Relaxed structures: Ga2Al4N3As3

In Ga2Al4N3As3, every Ga atom was replaced by B or In. Each began in the structure of Ga2Al4N3As3, and the atoms and the lattice relaxed within its symmetry.

Ga2Al4N3As3 (P3m1), relaxed in r2SCAN (VASP):
{"group": "P3m1", "cell": {"a": 3.562, "c": 17.709}, "sites": [["Al", "1a", 0, 0, 0.8633], ["Al", "1c", "2/3", "1/3", 0.3289], ["Al", "1c", "2/3", "1/3", 0.6646], ["Al", "1c", "2/3", "1/3", 0.9962], ["As", "1a", 0, 0, 0.2693], ["As", "1c", "2/3", "1/3", 0.4665], ["As", "1c", "2/3", "1/3", 0.802], ["Ga", "1a", 0, 0, 0.1311], ["Ga", "1a", 0, 0, 0.5277], ["N", "1a", 0, 0, 0.6387], ["N", "1a", 0, 0, 0.9698], ["N", "1c", "2/3", "1/3", 0.1018]]}

B2Al4N3As3 (P3m1), unstable to distortion according to a learned potential, relaxed in r2SCAN (VASP):
{"group": "P3m1", "cell": {"a": 2.958, "c": 22.078}, "sites": [["Al", "1a", 0, 0, 0.9046], ["Al", "1c", "2/3", "1/3", 0.0207], ["Al", "1c", "2/3", "1/3", 0.37], ["Al", "1c", "2/3", "1/3", 0.6365], ["As", "1a", 0, 0, 0.2261], ["As", "1c", "2/3", "1/3", 0.4879], ["As", "1c", "2/3", "1/3", 0.7476], ["B", "1a", 0, 0, 0.1292], ["B", "1a", 0, 0, 0.5356], ["N", "1a", 0, 0, 0.6034], ["N", "1a", 0, 0, 0.991], ["N", "1c", "2/3", "1/3", 0.1075]]}

B2Al4N3As3 (P3m1), unstable to distortion according to a learned potential, relaxed in PBEsol (VASP):
{"group": "P3m1", "cell": {"a": 2.943, "c": 21.231}, "sites": [["Al", "1a", 0, 0, 0.898], ["Al", "1c", "2/3", "1/3", 0.0196], ["Al", "1c", "2/3", "1/3", 0.3568], ["Al", "1c", "2/3", "1/3", 0.6407], ["As", "1a", 0, 0, 0.2336], ["As", "1c", "2/3", "1/3", 0.4832], ["As", "1c", "2/3", "1/3", 0.7568], ["B", "1a", 0, 0, 0.132], ["B", "1a", 0, 0, 0.5351], ["N", "1a", 0, 0, 0.6049], ["N", "1a", 0, 0, 0.9886], ["N", "1c", "2/3", "1/3", 0.1108]]}

In2Al4N3As3 (P3m1), relaxed in r2SCAN (VASP):
{"group": "P3m1", "cell": {"a": 3.668, "c": 18.309}, "sites": [["Al", "1a", 0, 0, 0.8644], ["Al", "1c", "2/3", "1/3", 0.3248], ["Al", "1c", "2/3", "1/3", 0.6754], ["Al", "1c", "2/3", "1/3", 0.9908], ["As", "1a", 0, 0, 0.2708], ["As", "1c", "2/3", "1/3", 0.4577], ["As", "1c", "2/3", "1/3", 0.8085], ["In", "1a", 0, 0, 0.1263], ["In", "1a", 0, 0, 0.5317], ["N", "1a", 0, 0, 0.6505], ["N", "1a", 0, 0, 0.9669], ["N", "1c", "2/3", "1/3", 0.0922]]}

In2Al4N3As3 (P3m1), relaxed in PBEsol (VASP):
{"group": "P3m1", "cell": {"a": 3.651, "c": 18.396}, "sites": [["Al", "1a", 0, 0, 0.8652], ["Al", "1c", "2/3", "1/3", 0.3247], ["Al", "1c", "2/3", "1/3", 0.6748], ["Al", "1c", "2/3", "1/3", 0.9905], ["As", "1a", 0, 0, 0.2694], ["As", "1c", "2/3", "1/3", 0.4577], ["As", "1c", "2/3", "1/3", 0.808], ["In", "1a", 0, 0, 0.1254], ["In", "1a", 0, 0, 0.5334], ["N", "1a", 0, 0, 0.651], ["N", "1a", 0, 0, 0.9677], ["N", "1c", "2/3", "1/3", 0.0922]]}

In2Al4N3As3 (P3m1), held on the lattice of Ga2Al4N3As3, relaxed in r2SCAN (VASP):
{"group": "P3m1", "cell": {"a": 3.561, "c": 17.712}, "sites": [["Al", "1a", 0, 0, 0.8646], ["Al", "1c", "2/3", "1/3", 0.3248], ["Al", "1c", "2/3", "1/3", 0.6745], ["Al", "1c", "2/3", "1/3", 0.9897], ["As", "1a", 0, 0, 0.2696], ["As", "1c", "2/3", "1/3", 0.4567], ["As", "1c", "2/3", "1/3", 0.8075], ["In", "1a", 0, 0, 0.1263], ["In", "1a", 0, 0, 0.5326], ["N", "1a", 0, 0, 0.6526], ["N", "1a", 0, 0, 0.9683], ["N", "1c", "2/3", "1/3", 0.0928]]}

In2Al4N3As3 (P3m1), held on the lattice of Ga2Al4N3As3, relaxed in PBEsol (VASP):
{"group": "P3m1", "cell": {"a": 3.544, "c": 17.848}, "sites": [["Al", "1a", 0, 0, 0.8653], ["Al", "1c", "2/3", "1/3", 0.3251], ["Al", "1c", "2/3", "1/3", 0.674], ["Al", "1c", "2/3", "1/3", 0.9894], ["As", "1a", 0, 0, 0.2681], ["As", "1c", "2/3", "1/3", 0.4567], ["As", "1c", "2/3", "1/3", 0.8068], ["In", "1a", 0, 0, 0.1257], ["In", "1a", 0, 0, 0.5344], ["N", "1a", 0, 0, 0.6531], ["N", "1a", 0, 0, 0.9689], ["N", "1c", "2/3", "1/3", 0.0925]]}
